Relaxed structures: AgCN

In AgCN, every Ag atom was replaced by Cu or Au. Each began in the structure of AgCN, and the atoms and the lattice relaxed within its symmetry.

AgCN (R3m), relaxed in rVV10 (our DFT code):
{"group": "R3m", "cell": {"a": 5.946, "c": 5.279}, "sites": [["Ag", "3a", 0, 0, 0.9998], ["C", "3a", 0, 0, 0.6144], ["N", "3a", 0, 0, 0.3932]]}

AgCN (R3m), relaxed in r2SCAN+D3(BJ) (our DFT code) (doubtful: it relaxed to a cell whose proportions differ from the given one's by over 8%):
{"group": "R3m", "cell": {"a": 5.804, "c": 5.244}, "sites": [["Ag", "3a", 0, 0, 0.9996], ["C", "3a", 0, 0, 0.6145], ["N", "3a", 0, 0, 0.3933]]}

AgCN (R3m), relaxed in PBEsol+D3(BJ) (VASP) (doubtful: it relaxed to a cell whose proportions differ from the given one's by over 8%):
{"group": "R3m", "cell": {"a": 5.674, "c": 5.176}, "sites": [["Ag", "3a", 0, 0, 0.0002], ["C", "3a", 0, 0, 0.6167], ["N", "3a", 0, 0, 0.3906]]}

AgCN (R3m), relaxed in r2SCAN+D3(BJ)-ATM (our DFT code) (doubtful: it relaxed to a cell whose proportions differ from the given one's by over 8%):
{"group": "R3m", "cell": {"a": 5.851, "c": 5.243}, "sites": [["Ag", "3a", 0, 0, 0.9996], ["C", "3a", 0, 0, 0.6145], ["N", "3a", 0, 0, 0.3933]]}

AgCN (R3m), relaxed in LDA (SIESTA) (doubtful: it relaxed to a cell whose proportions differ from the given one's by over 8%):
{"group": "R3m", "cell": {"a": 5.507, "c": 5.204}, "sites": [["Ag", "3a", 0, 0, 0.001], ["C", "3a", 0, 0, 0.6176], ["N", "3a", 0, 0, 0.3889]]}

CuCN (R3m), unstable to distortion according to a learned potential, relaxed in HSE06+D3 (VASP) (doubtful: two programs disagree under rVV10):
{"group": "R3m", "cell": {"a": 6.304, "c": 4.823}, "sites": [["C", "3a", 0, 0, 0.6227], ["Cu", "3a", 0, 0, 0.0026], ["N", "3a", 0, 0, 0.3821]]}

CuCN (R3m), unstable to distortion according to a learned potential, relaxed in rVV10 (our DFT code) (doubtful: two programs disagree under rVV10):
{"group": "R3m", "cell": {"a": 5.895, "c": 4.829}, "sites": [["C", "3a", 0, 0, 0.6239], ["Cu", "3a", 0, 0, 0.0023], ["N", "3a", 0, 0, 0.3812]]}

CuCN (R3m), unstable to distortion according to a learned potential, relaxed in r2SCAN+D3(BJ) (our DFT code) (doubtful: two programs disagree under rVV10):
{"group": "R3m", "cell": {"a": 5.711, "c": 4.787}, "sites": [["C", "3a", 0, 0, 0.6243], ["Cu", "3a", 0, 0, 0.002], ["N", "3a", 0, 0, 0.3811]]}

CuCN (R3m), unstable to distortion according to a learned potential, relaxed in r2SCAN+D3(BJ)-ATM (our DFT code) (doubtful: it relaxed to a cell whose proportions differ from the given one's by over 8%):
{"group": "R3m", "cell": {"a": 5.765, "c": 4.786}, "sites": [["C", "3a", 0, 0, 0.6243], ["Cu", "3a", 0, 0, 0.002], ["N", "3a", 0, 0, 0.3811]]}

CuCN (R3m), unstable to distortion according to a learned potential, relaxed in LDA (SIESTA) (doubtful: it relaxed to a cell whose proportions differ from the given one's by over 8%):
{"group": "R3m", "cell": {"a": 5.301, "c": 4.792}, "sites": [["C", "3a", 0, 0, 0.6266], ["Cu", "3a", 0, 0, 0.0032], ["N", "3a", 0, 0, 0.3776]]}

AuCN (R3m), unstable to distortion according to a learned potential, relaxed in HSE06+D3 (VASP):
{"group": "R3m", "cell": {"a": 6.524, "c": 5.065}, "sites": [["Au", "3a", 0, 0, 0.9988], ["C", "3a", 0, 0, 0.6185], ["N", "3a", 0, 0, 0.3901]]}

AuCN (R3m), unstable to distortion according to a learned potential, relaxed in rVV10 (our DFT code):
{"group": "R3m", "cell": {"a": 6.177, "c": 5.115}, "sites": [["Au", "3a", 0, 0, 0.998], ["C", "3a", 0, 0, 0.6187], ["N", "3a", 0, 0, 0.3906]]}

AuCN (R3m), unstable to distortion according to a learned potential, relaxed in r2SCAN+D3(BJ) (our DFT code):
{"group": "R3m", "cell": {"a": 6.115, "c": 5.059}, "sites": [["Au", "3a", 0, 0, 0.9979], ["C", "3a", 0, 0, 0.6193], ["N", "3a", 0, 0, 0.3903]]}

AuCN (R3m), unstable to distortion according to a learned potential, relaxed in PBEsol+D3(BJ) (VASP) (doubtful: it relaxed to a cell whose proportions differ from the given one's by over 8%):
{"group": "R3m", "cell": {"a": 5.921, "c": 5.036}, "sites": [["Au", "3a", 0, 0, 0.9989], ["C", "3a", 0, 0, 0.6203], ["N", "3a", 0, 0, 0.3882]]}

AuCN (R3m), unstable to distortion according to a learned potential, relaxed in r2SCAN+D3(BJ)-ATM (our DFT code):
{"group": "R3m", "cell": {"a": 6.165, "c": 5.059}, "sites": [["Au", "3a", 0, 0, 0.9979], ["C", "3a", 0, 0, 0.6193], ["N", "3a", 0, 0, 0.3903]]}

AuCN (R3m), unstable to distortion according to a learned potential, relaxed in LDA (SIESTA) (doubtful: it relaxed to a cell whose proportions differ from the given one's by over 8%):
{"group": "R3m", "cell": {"a": 5.708, "c": 5.061}, "sites": [["Au", "3a", 0, 0, 0.9997], ["C", "3a", 0, 0, 0.6212], ["N", "3a", 0, 0, 0.3865]]}

CuCN (R3m), held on the lattice of AgCN, relaxed in HSE06+D3 (VASP):
{"group": "R3m", "cell": {"a": 6.325, "c": 5.237}, "sites": [["C", "3a", 0, 0, 0.616], ["Cu", "3a", 0, 0, 0.9994], ["N", "3a", 0, 0, 0.392]]}

CuCN (R3m), held on the lattice of AgCN, relaxed in rVV10 (our DFT code):
{"group": "R3m", "cell": {"a": 5.946, "c": 5.279}, "sites": [["C", "3a", 0, 0, 0.6174], ["Cu", "3a", 0, 0, 0.9973], ["N", "3a", 0, 0, 0.3926]]}

CuCN (R3m), held on the lattice of AgCN, relaxed in r2SCAN+D3(BJ) (our DFT code) (doubtful: it relaxed to a cell whose proportions differ from the given one's by over 8%):
{"group": "R3m", "cell": {"a": 5.803, "c": 5.244}, "sites": [["C", "3a", 0, 0, 0.6178], ["Cu", "3a", 0, 0, 0.9967], ["N", "3a", 0, 0, 0.393]]}

CuCN (R3m), held on the lattice of AgCN, relaxed in r2SCAN+D3(BJ)-ATM (our DFT code) (doubtful: it relaxed to a cell whose proportions differ from the given one's by over 8%):
{"group": "R3m", "cell": {"a": 5.851, "c": 5.243}, "sites": [["C", "3a", 0, 0, 0.6177], ["Cu", "3a", 0, 0, 0.9968], ["N", "3a", 0, 0, 0.3929]]}

CuCN (R3m), held on the lattice of AgCN, relaxed in LDA (SIESTA) (doubtful: it relaxed to a cell whose proportions differ from the given one's by over 8%):
{"group": "R3m", "cell": {"a": 5.506, "c": 5.205}, "sites": [["C", "3a", 0, 0, 0.6201], ["Cu", "3a", 0, 0, 0], ["N", "3a", 0, 0, 0.3873]]}
